Relaxed structures: CaGe2O5

Shear strain was applied to CaGe2O5 between [100] and [010]. The strain is the decrease of the right angle between them, in hundredths of a radian. Only the atoms relaxed in the strained cells.

CaGe2O5 (C2/c), +1.8% shear strain between [100] and [010], relaxed in HSE06 (VASP):
{"group": "P-1", "cell": {"a": 5.443, "b": 5.538, "c": 6.905, "alpha": 104.06, "beta": 103.62, "gamma": 106.3}, "sites": [["Ca", "2i", 0.33, 0.6745, 0.2445], ["Ge", "1a", 0, 0, 0], ["Ge", "1b", 0, 0, 0.5], ["Ge", "2i", 0.3139, 0.6837, 0.7479], ["O", "2i", 0.0704, 0.9356, 0.2506], ["O", "2i", 0.0946, 0.6934, 0.896], ["O", "2i", 0.2489, 0.364, 0.5806], ["O", "2i", 0.3045, 0.897, 0.5991], ["O", "2i", 0.367, 0.2428, 0.0732]]}

CaGe2O5 (C2/c), +1.8% shear strain between [100] and [010], relaxed in PBEsol (VASP):
{"group": "P-1", "cell": {"a": 5.443, "b": 5.538, "c": 6.896, "alpha": 103.88, "beta": 103.44, "gamma": 106.6}, "sites": [["Ca", "2i", 0.3326, 0.6735, 0.243], ["Ge", "1a", 0, 0, 0], ["Ge", "1b", 0, 0, 0.5], ["Ge", "2i", 0.3133, 0.6834, 0.7476], ["O", "2i", 0.0742, 0.9323, 0.2504], ["O", "2i", 0.0897, 0.6891, 0.8953], ["O", "2i", 0.2519, 0.3646, 0.5757], ["O", "2i", 0.3079, 0.8998, 0.5983], ["O", "2i", 0.3691, 0.2445, 0.0669]]}

CaGe2O5 (C2/c), +1.8% shear strain between [100] and [010], relaxed in r2SCAN (VASP):
{"group": "P-1", "cell": {"a": 5.446, "b": 5.541, "c": 6.896, "alpha": 103.81, "beta": 103.38, "gamma": 106.62}, "sites": [["Ca", "2i", 0.3322, 0.6734, 0.2436], ["Ge", "1a", 0, 0, 0], ["Ge", "1b", 0, 0, 0.5], ["Ge", "2i", 0.3133, 0.6838, 0.7479], ["O", "2i", 0.0721, 0.9344, 0.2505], ["O", "2i", 0.0911, 0.6915, 0.8956], ["O", "2i", 0.2493, 0.3651, 0.577], ["O", "2i", 0.3061, 0.8993, 0.5989], ["O", "2i", 0.369, 0.2429, 0.0688]]}

CaGe2O5 (C2/c), +3.6% shear strain between [100] and [010], relaxed in HSE06 (VASP):
{"group": "P-1", "cell": {"a": 5.395, "b": 5.585, "c": 6.905, "alpha": 104.27, "beta": 103.41, "gamma": 106.31}, "sites": [["Ca", "2i", 0.332, 0.6767, 0.2392], ["Ge", "1a", 0, 0, 0], ["Ge", "1b", 0, 0, 0.5], ["Ge", "2i", 0.3126, 0.6828, 0.7459], ["O", "2i", 0.0731, 0.9382, 0.2511], ["O", "2i", 0.09, 0.6924, 0.8934], ["O", "2i", 0.2514, 0.3632, 0.5839], ["O", "2i", 0.3038, 0.8936, 0.597], ["O", "2i", 0.3689, 0.2395, 0.0695]]}

CaGe2O5 (C2/c), +3.6% shear strain between [100] and [010], relaxed in PBEsol (VASP):
{"group": "P-1", "cell": {"a": 5.396, "b": 5.585, "c": 6.896, "alpha": 104.09, "beta": 103.23, "gamma": 106.6}, "sites": [["Ca", "2i", 0.3353, 0.6764, 0.2366], ["Ge", "1a", 0, 0, 0], ["Ge", "1b", 0, 0, 0.5], ["Ge", "2i", 0.3117, 0.6821, 0.7454], ["O", "2i", 0.0772, 0.9353, 0.2507], ["O", "2i", 0.0841, 0.6877, 0.8921], ["O", "2i", 0.2548, 0.3632, 0.5796], ["O", "2i", 0.3069, 0.8957, 0.5957], ["O", "2i", 0.3717, 0.2407, 0.0628]]}

CaGe2O5 (C2/c), +3.6% shear strain between [100] and [010], relaxed in r2SCAN (VASP):
{"group": "P-1", "cell": {"a": 5.399, "b": 5.588, "c": 6.896, "alpha": 104.02, "beta": 103.16, "gamma": 106.62}, "sites": [["Ca", "2i", 0.3346, 0.676, 0.2372], ["Ge", "1a", 0, 0, 0], ["Ge", "1b", 0, 0, 0.5], ["Ge", "2i", 0.3118, 0.6824, 0.7451], ["O", "2i", 0.0745, 0.9366, 0.2506], ["O", "2i", 0.0861, 0.6903, 0.8923], ["O", "2i", 0.252, 0.3636, 0.5802], ["O", "2i", 0.3053, 0.8957, 0.5963], ["O", "2i", 0.3714, 0.2397, 0.0655]]}

CaGe2O5 (C2/c), +5.4% shear strain between [100] and [010], relaxed in HSE06 (VASP):
{"group": "P-1", "cell": {"a": 5.348, "b": 5.633, "c": 6.906, "alpha": 104.48, "beta": 103.19, "gamma": 106.32}, "sites": [["Ca", "2i", 0.334, 0.6789, 0.2342], ["Ge", "1a", 0, 0, 0], ["Ge", "1b", 0, 0, 0.5], ["Ge", "2i", 0.3114, 0.682, 0.744], ["O", "2i", 0.0758, 0.9408, 0.2517], ["O", "2i", 0.0851, 0.6914, 0.8909], ["O", "2i", 0.2537, 0.3628, 0.587], ["O", "2i", 0.3032, 0.8908, 0.5952], ["O", "2i", 0.371, 0.2359, 0.0659]]}

CaGe2O5 (C2/c), +5.4% shear strain between [100] and [010], relaxed in PBEsol (VASP):
{"group": "P-1", "cell": {"a": 5.349, "b": 5.633, "c": 6.896, "alpha": 104.3, "beta": 103.01, "gamma": 106.62}, "sites": [["Ca", "2i", 0.3375, 0.679, 0.2312], ["Ge", "1a", 0, 0, 0], ["Ge", "1b", 0, 0, 0.5], ["Ge", "2i", 0.3103, 0.6811, 0.7433], ["O", "2i", 0.0789, 0.6865, 0.8892], ["O", "2i", 0.0799, 0.9379, 0.2511], ["O", "2i", 0.2573, 0.3625, 0.5829], ["O", "2i", 0.3062, 0.8926, 0.5937], ["O", "2i", 0.3742, 0.237, 0.0593]]}

CaGe2O5 (C2/c), +5.4% shear strain between [100] and [010], relaxed in r2SCAN (VASP):
{"group": "P-1", "cell": {"a": 5.351, "b": 5.635, "c": 6.896, "alpha": 104.24, "beta": 102.94, "gamma": 106.64}, "sites": [["Ca", "2i", 0.3368, 0.6785, 0.232], ["Ge", "1a", 0, 0, 0], ["Ge", "1b", 0, 0, 0.5], ["Ge", "2i", 0.3105, 0.6814, 0.7431], ["O", "2i", 0.0771, 0.9391, 0.2511], ["O", "2i", 0.0813, 0.6894, 0.8897], ["O", "2i", 0.2542, 0.363, 0.5832], ["O", "2i", 0.3047, 0.8927, 0.5944], ["O", "2i", 0.3736, 0.2364, 0.0622]]}
